Relaxed structures: Al5GaNP2As3

One point defect at a time was put into Al5GaNP2As3: As vacancy (site 1 of 3); P-on-As antisite (site 2 of 3); Ga interstitial. The perfect cell has 36 atoms. Its lattice was held, and the atoms relaxed.

A neutral As vacancy (site 1 of 3) in Al5GaNP2As3 (Cm), 36-atom cell, relaxed in r2SCAN:
35
Lattice="-2.485 0 8.7297 7.0695 5.7644 -0.0023 -7.0695 5.7644 0.0023" pbc="T T T"
Ga 3.929 3.957 0.074
Ga 3.929 7.572 0.074
Ga -3.725 5.764 0.29
Al 0.628 1.813 0.943
Al 0.384 5.764 0.864
Al 0.628 9.716 0.943
As 1.846 3.852 1.433
As 1.846 7.677 1.433
As -1.801 5.764 1.936
As -1.542 1.858 2.005
As -1.542 9.671 2.005
Al -1.821 3.847 3.417
Al -1.821 7.682 3.417
Al 5.312 5.764 3.552
Al 2.09 3.867 3.861
Al 2.09 7.662 3.861
Al -4.984 5.764 3.995
P -3.856 3.813 4.563
P 3.229 5.764 4.588
P -3.856 7.716 4.563
As -0.028 3.866 5.036
As -0.028 7.663 5.036
As -7.029 5.764 5.232
Al 0.045 2.024 6.61
Al -0.031 5.764 6.552
Al 0.045 9.504 6.61
Al 3.317 5.764 6.944
Al -3.793 3.756 6.998
Al -3.793 7.773 6.998
P -2.456 5.764 7.327
P -2.311 1.882 7.406
P -2.311 9.647 7.406
N -5.52 3.449 7.702
N 1.528 5.764 7.741
N -5.52 8.08 7.702

A neutral As vacancy (site 1 of 3) in Al5GaNP2As3 (Cm), 36-atom cell, relaxed in LDA:
35
Lattice="-2.4626 0 8.6382 7.0118 5.7059 -0.0006 -7.0118 5.7059 0.0006" pbc="T T T"
Ga 3.898 3.916 0.088
Ga 3.898 7.496 0.088
Ga -3.644 5.706 0.172
Al 0.38 5.706 0.857
Al 0.687 1.669 0.987
Al 0.687 9.743 0.987
As 1.823 3.786 1.405
As 1.823 7.626 1.405
As -1.81 5.706 1.894
As -1.519 1.831 1.977
As -1.519 9.58 1.977
Al -1.824 3.804 3.381
Al -1.824 7.608 3.381
Al 5.244 5.706 3.534
Al 2.076 3.82 3.809
Al -4.983 5.706 3.797
Al 2.076 7.592 3.809
P -3.845 3.798 4.519
P -3.845 7.613 4.519
P 3.182 5.706 4.562
As -0.031 3.828 4.98
As -0.031 7.584 4.98
As -6.961 5.706 5.156
Al -0.028 5.706 6.507
Al 0.036 1.996 6.554
Al 0.036 9.416 6.554
Al -3.757 3.719 6.932
Al 3.289 5.706 6.895
Al -3.757 7.693 6.932
P -2.422 5.706 7.234
P -2.282 1.856 7.36
P -2.282 9.556 7.36
N -5.475 3.432 7.64
N -5.475 7.98 7.64
N 1.514 5.706 7.684

A neutral P-on-As antisite (site 2 of 3) in Al5GaNP2As3 (Cm), 36-atom cell, relaxed in r2SCAN:
36
Lattice="-2.485 0 8.7297 7.0695 5.7644 -0.0023 -7.0695 5.7644 0.0023" pbc="T T T"
Ga 3.887 3.854 0.15
Ga -3.184 5.764 0.143
Ga 3.887 7.674 0.15
Al 0.508 1.918 0.872
Al 0.507 5.764 0.874
Al 0.508 9.61 0.872
As 1.817 3.842 1.431
As -5.255 5.764 1.449
As 1.817 7.687 1.431
As -1.593 1.917 2.033
As -1.6 5.764 2.016
As -1.593 9.612 2.033
Al -1.824 3.85 3.491
Al 5.303 5.764 3.534
Al -1.824 7.679 3.491
Al 2.112 3.846 3.858
Al -5.023 5.764 3.892
Al 2.112 7.683 3.858
P -3.883 3.852 4.58
P 3.219 5.764 4.58
P -3.883 7.677 4.58
As 0.015 3.836 5.101
P -7.055 5.764 5.12
As 0.015 7.693 5.101
Al -0.004 1.885 6.559
Al -0.013 5.764 6.588
Al -0.004 9.644 6.559
Al -3.794 3.846 6.952
Al 3.274 5.764 6.953
Al -3.794 7.682 6.952
P -2.406 1.918 7.339
P -2.404 5.764 7.343
P -2.406 9.611 7.339
N -5.557 3.867 7.766
N 1.514 5.764 7.775
N -5.557 7.662 7.766

A neutral P-on-As antisite (site 2 of 3) in Al5GaNP2As3 (Cm), 36-atom cell, relaxed in LDA:
36
Lattice="-2.4626 0 8.6382 7.0118 5.7059 -0.0006 -7.0118 5.7059 0.0006" pbc="T T T"
Ga 3.862 3.81 0.133
Ga -3.152 5.706 0.13
Ga 3.862 7.601 0.133
Al 0.501 1.9 0.86
Al 0.503 5.706 0.861
Al 0.501 9.512 0.86
As 1.813 3.802 1.402
As -5.203 5.706 1.42
As 1.813 7.61 1.402
As -1.589 1.897 2.009
As -1.593 5.706 1.992
As -1.589 9.515 2.009
Al -1.814 3.811 3.461
Al 5.258 5.706 3.505
Al -1.814 7.601 3.461
Al 2.098 3.808 3.807
Al -4.985 5.706 3.842
Al 2.098 7.604 3.807
P -3.857 3.814 4.541
P 3.19 5.706 4.542
P -3.857 7.598 4.541
As 0.018 3.798 5.049
As 0.018 7.614 5.049
P -6.995 5.706 5.072
Al -0.001 1.868 6.503
Al -0.01 5.706 6.532
Al -0.001 9.544 6.503
Al -3.764 3.806 6.889
Al 3.246 5.706 6.892
Al -3.764 7.606 6.889
P -2.381 1.899 7.247
P -2.381 5.706 7.25
P -2.381 9.513 7.247
N -5.509 3.824 7.702
N 1.504 5.706 7.71
N -5.509 7.588 7.702

A neutral Ga interstitial in Al5GaNP2As3 (Cm), 36-atom cell, relaxed in r2SCAN:
37
Lattice="-2.485 0 8.7297 7.0695 5.7644 -0.0023 -7.0695 5.7644 0.0023" pbc="T T T"
Ga -3.139 5.571 0.147
Ga 3.948 8.008 0.135
Al 0.578 1.891 0.936
Ga 3.8 5.312 0.851
Al 0.496 9.581 0.9
Al 0.533 5.748 1
As -5.206 5.703 1.448
As 1.879 7.702 1.47
As 1.835 3.827 1.622
As -1.548 1.943 2.058
As -1.598 5.703 2.069
As -1.547 9.516 2.124
Al 5.24 5.731 3.474
Al -1.81 7.607 3.548
Al -1.682 3.822 3.61
Al -4.938 5.701 3.864
Al 2.134 7.684 3.894
Al 2.108 3.833 4.011
P -3.794 3.819 4.611
P 3.228 5.772 4.636
P -3.863 7.626 4.597
As -7.058 5.697 5.043
As 0.029 7.673 5.109
As 0.089 3.831 5.318
Al 0.025 1.75 6.574
Al -0.026 9.601 6.58
Al 0.072 5.855 6.684
Al -3.686 7.498 6.923
Al -3.694 3.834 6.954
Al 3.305 5.853 7.014
P -2.302 1.914 7.402
P -2.271 5.701 7.445
P -2.465 9.575 7.373
N -5.469 7.174 7.701
N -5.5 3.889 7.753
N 1.576 6.296 7.799
Ga -5.533 8.883 8.608

A neutral Ga interstitial in Al5GaNP2As3 (Cm), 36-atom cell, relaxed in LDA:
37
Lattice="-2.4626 0 8.6382 7.0118 5.7059 -0.0006 -7.0118 5.7059 0.0006" pbc="T T T"
Ga -3.102 5.538 0.136
Ga 3.936 7.969 0.12
Al 0.561 1.837 0.893
Al 0.495 9.465 0.872
Ga 3.724 5.407 0.993
Al 0.528 5.663 0.978
As -5.152 5.625 1.413
As 1.884 7.6 1.445
As 1.854 3.745 1.543
As -1.534 1.92 2.036
As -1.586 5.636 2.046
As -1.559 9.403 2.055
Al 5.197 5.654 3.446
Al -1.791 7.526 3.518
Al -1.661 3.78 3.588
Al -4.89 5.637 3.806
Al 2.085 3.779 3.934
Al 2.118 7.589 3.852
P -3.764 3.77 4.556
P 3.195 5.689 4.597
P -3.835 7.544 4.551
As -6.99 5.641 4.981
As 0.037 7.586 5.07
As 0.098 3.793 5.272
Al 0.035 1.731 6.524
Al -0.02 9.511 6.517
Al 0.082 5.784 6.652
Al -3.661 3.799 6.876
Al -3.673 7.434 6.864
Al 3.253 5.757 6.972
P -2.297 1.876 7.284
P -2.252 5.646 7.346
P -2.431 9.469 7.268
N -5.427 7.131 7.643
N -5.445 3.875 7.665
N 1.56 6.226 7.773
Ga -5.489 8.889 8.508
